Relaxed structures: Ti3BC2

In Ti3BC2 at 16 GPa, every Ti atom was replaced by Zr or Ta. Each began in the structure of Ti3BC2, and the atoms and the lattice relaxed at 16 GPa within its symmetry.

Ti3BC2 (I4/mmm), at 16 GPa, relaxed in PBE (VASP):
{"group": "I4/mmm", "cell": {"a": 3.045, "c": 12.866}, "sites": [["B", "2b", 0, 0, 0.5], ["C", "4e", 0, 0, 0.1675], ["Ti", "2a", 0, 0, 0], ["Ti", "4e", 0, 0, 0.33]]}

Zr3BC2 (I4/mmm), at 16 GPa, relaxed in PBE (VASP):
{"group": "I4/mmm", "cell": {"a": 3.296, "c": 13.956}, "sites": [["B", "2b", 0, 0, 0.5], ["C", "4e", 0, 0, 0.1677], ["Zr", "2a", 0, 0, 0], ["Zr", "4e", 0, 0, 0.3304]]}

Ta3BC2 (I4/mmm), at 16 GPa, relaxed in PBE (VASP):
{"group": "I4/mmm", "cell": {"a": 3.142, "c": 13.352}, "sites": [["B", "2b", 0, 0, 0.5], ["C", "4e", 0, 0, 0.1672], ["Ta", "2a", 0, 0, 0], ["Ta", "4e", 0, 0, 0.3322]]}
